CaCu2Sn2 (I4/mmm)

This crystal was modelled from CaCu2Sn2 (C2/m) by relaxing it anew from a structure of space group I4/mmm.

How was it computed?
The geometry is from r2SCAN (our DFT code, 500 eV cutoff) under symmetry constraints. Values from PBEsol (our DFT code) and the machine-learned potential SevenNet-0 follow a separate relaxation.

Computing times, on virtual CPUs of a shared AMD EPYC server
Method | k-points | One run
r2SCAN (our DFT code) | 9×9×9 | 43 s on 1 CPU
r2SCAN (VASP) | 9×9×9 | not given
PBEsol (our DFT code) | 9×9×9 | 29 s on 1 CPU
r2SCAN-L (VASP) | 9×9×9 | not given
revTPSS (VASP) | 9×9×9 | not given
HSE06 (our DFT code) | 9×9×9 | 61 s on 8 CPUs
HSEsol+SOC (our DFT code) | 9×9×9 | 3.4 min on 16 CPUs
SevenNet-0 | n/a | under 1 s on 1 CPU
One run is the wall time to compute the 5-atom cell from scratch, at fixed geometry with those k-points, plus any analysis of its bands, orbitals and charges, which differs between methods.

A machine-learned potential finds that this structure, once disturbed, distorts and gains at least 52 meV per atom. The density of states is a broadened average over interpolated bands, and can be 20% or more from the value at the Fermi level itself.

What does the calculation predict?
Property | r2SCAN | PBEsol | SevenNet-0
Formation energy (eV/atom) | −0.300 | −0.303 | −0.279
Volume per atom (Å³) | 21.32 | 20.85 | 21.71
Density of states at E_F (states/eV per atom) | 0.32 | 0.33 | n/a
Highest phonon at Γ (cm⁻¹) | n/a | 194 | 167

It has no band gap in r2SCAN. It has none in HSE06 or HSEsol+SOC either.

What is known of its stability?
At 0 K, PBEsol finds it unstable, with imaginary vibration at the zone centre (down to 43i cm⁻¹). In r2SCAN another structure, of space group C2/m, lies 41 meV/atom lower.

Where are the atoms?
The crystal is tetragonal (I4/mmm). Its primitive cell in JSON:
{"lattice_angstrom": [[0.0, -4.384, 0.0], [-4.384, 0.0, 0.0], [2.192, -2.192, -5.5471]], "species": ["Ca", "Cu", "Cu", "Sn", "Sn"], "fractional": [[0.0, 0.0, 0.0], [0.75, 0.75, 0.5], [0.25, 0.25, 0.5], [0.3724, 0.6276, 0.2553], [0.6276, 0.3724, 0.7447]]}